Tetragonal CuSnAs2 from first principles

The starting structure is that of ZnSnP2 (I-42d), with P replaced by As and Zn replaced by Cu.

How was it computed?
GPAW relaxed the cell in PBE, with GPAW's PBE PAW data sets, plane waves to 550 eV, Gaussian smearing of 0.1 eV. A copy was also relaxed with the machine-learned potential MACE-MPA-0.

Computing times, on virtual CPUs of a shared server
Method | k-points | One run
PBE (GPAW) | 8×8×8 | 2.3 min on 4 CPUs
r2SCAN (GPAW) | 8×8×8 | 9.8 min on 4 CPUs
MACE-MPA-0 | n/a | under 1 s on 1 CPU
One run is the wall time to compute the 8-atom cell from scratch, at fixed geometry with those k-points, plus any analysis of its bands, orbitals and charges, which differs between methods.

The density of states is a broadened average over interpolated bands, and can be 20% or more from the value at the Fermi level itself.

Where are the atoms?
The crystal is tetragonal, I-42d (No. 122), with a = 5.824 Å, c = 11.666 Å. Its sites are Cu 4a (0, 0, 0); As 8d (0.208, 1/4, 0.1250); Sn 4b (0, 0, 1/2).

What is known of its stability?
At 0 K, MACE-MPA-0 finds no imaginary vibration in a supercell of 64 atoms.

What does the calculation predict?
Property | PBE | MACE-MPA-0
Formation energy (eV/atom) | −0.007 | −0.032
Volume per atom (Å³) | 24.73 | 24.82
Bulk modulus (GPa) | n/a | 60
Density of states at E_F (states/eV per atom) | 0.55 | n/a

It has no band gap in PBE, and the states at the Fermi level are mainly As p and Cu d.